Relaxed structures: AgAl

The amount of Zn in strained AgAl was varied, by putting it in place of one Ag atom (site 3 of 4) in cells of 32, 16 and 8 atoms. In each cell the atoms and the lattice normal to the strained plane relaxed.

AgAl (Pm), under +1.5% of biaxial strain in the (001) plane, relaxed in PBEsol (VASP):
{"group": "Pm", "cell": {"a": 5.66, "b": 2.981, "c": 7.792, "beta": 91.88}, "sites": [["Ag", "1a", 0.0084, 0, 0.0092], ["Ag", "1b", 0.2491, 0.5, 0.7463], ["Ag", "1b", 0.7411, 0.5, 0.2605], ["Ag", "1b", 0.7472, 0.5, 0.7443], ["Al", "1a", 0.0006, 0, 0.5012], ["Al", "1a", 0.492, 0, 0.5035], ["Al", "1a", 0.5115, 0, 0.9932], ["Al", "1b", 0.2501, 0.5, 0.2418]]}

Zn substituting for Ag (site 3 of 4) in AgAl (Pm), under +1.5% of biaxial strain in the (001) plane, 6.25% Zn, relaxed in PBEsol (VASP):
32
Lattice="-5.6599 5.9618 0.0475 -5.6599 -5.9618 0.0475 5.3341 0 7.7816" pbc="T T T"
Ag -5.624 -5.949 0.09
Ag -5.624 -2.994 0.09
Ag -5.611 -0.007 0.106
Ag -5.611 2.988 0.106
Al -4.324 -4.471 1.934
Al -4.326 -1.505 1.937
Al -4.327 1.49 1.928
Al -4.326 4.486 1.937
Ag -1.543 -1.485 2.035
Ag -7.202 -1.496 2.083
Ag -7.203 1.49 2.073
Ag -1.538 1.49 2.053
Al -0.178 -2.992 3.922
Al -0.151 0.008 3.932
Al 2.638 0.023 3.934
Al -0.151 2.973 3.932
Al -3.022 -3.004 3.981
Al -5.838 0.011 3.969
Al -3.051 -0.002 3.961
Al -3.051 2.983 3.961
Ag -1.677 -1.502 5.832
Ag 1.169 -1.484 5.827
Ag -1.678 1.49 5.828
Ag -1.677 4.483 5.832
Zn -1.655 -4.471 5.941
Ag -4.491 -1.497 5.875
Ag -4.541 1.49 5.865
Ag 1.224 1.49 5.853
Al -3.094 -2.973 7.816
Al -3.099 0.009 7.788
Al 2.566 -0.007 7.769
Al -3.099 2.972 7.788

Zn substituting for Ag (site 3 of 4) in AgAl (Pm), under +1.5% of biaxial strain in the (001) plane, 12.5% Zn, relaxed in PBEsol (VASP):
16
Lattice="0 -5.9618 0 5.6603 -2.9809 -0.0595 -0.3428 2.9809 7.7955" pbc="T T T"
Ag 0.035 -5.958 0.033
Ag 0.035 -2.985 0.033
Al 1.315 -4.471 1.874
Al 1.329 -1.49 1.883
Ag 4.115 -4.471 1.953
Ag 4.119 -1.49 1.967
Al 5.474 -5.954 3.857
Al 2.631 -3.001 3.906
Al 5.474 -2.988 3.857
Al 2.631 0.02 3.906
Ag 3.965 -1.49 5.745
Ag 1.214 -4.471 5.801
Zn 4.004 -4.471 5.837
Ag 1.115 -1.49 5.794
Al 2.543 -2.978 7.721
Al 2.543 -0.003 7.721

Zn substituting for Ag (site 3 of 4) in AgAl (Pm), under +1.5% of biaxial strain in the (001) plane, 25% Zn, relaxed in PBEsol (VASP):
8
Lattice="0 -2.9809 0 -5.6613 0 0.153 0.475 0 -7.8131" pbc="T T T"
Al -3.876 -1.49 -5.804
Ag -1.061 -1.49 -5.796
Al 0.196 0 -3.87
Al -2.616 0 -3.773
Ag -4.121 -1.49 -1.872
Zn -1.31 -1.49 -1.892
Al -2.789 0 0.04
Ag -5.642 0 0.141
